Computed properties of Li6LaSc (P4/mmm)

Li6LaSc was derived from Mg6LaSc (P4/mmm) by replacing Mg by Li.

Structure relaxed by r2SCAN in the program VASP. Relaxed separately: PBEsol (VASP) and the machine-learned potential PET-OMAD-S.

Computing times, on virtual CPUs of a shared Intel Xeon server
Method | k-points | One run
r2SCAN (VASP) | 8×8×6 | not given
r2SCAN (GPAW) | 8×8×6 | 8.1 min on 4 CPUs
PBEsol (VASP) | 8×8×6 | not given
PET-OMAD-S | n/a | under 1 s on 1 CPU
One run is the wall time to compute the 8-atom cell from scratch, at fixed geometry with those k-points, plus any analysis of its bands, orbitals and charges, which differs between methods.

A machine-learned potential finds that this structure, once disturbed, distorts and gains at least 62 meV per atom. The density of states is a broadened average over interpolated bands, and can be 20% or more from the value at the Fermi level itself.

Method | Formation energy (eV/atom) | Volume per atom (Å³) | Density of states at E_F (states/eV per atom)
r2SCAN | 0.217 | 22.95 | 0.94
PBEsol | 0.240 | 22.27 | 1.17
PET-OMAD-S | 0.271 | 23.05 | n/a

It has no band gap in r2SCAN.

At 0 K, PET-OMAD-S finds it unstable, with imaginary vibration at the zone centre (down to 33i cm⁻¹). In r2SCAN it is unstable against its elements.

Tetragonal, P4/mmm (No. 123), with a = 5.304 Å, c = 6.526 Å
Li 1b (0, 0, 1/2), 1c (1/2, 1/2, 0), 4i (0, 1/2, 0.274)
Sc 1d (1/2, 1/2, 1/2)
La 1a (0, 0, 0)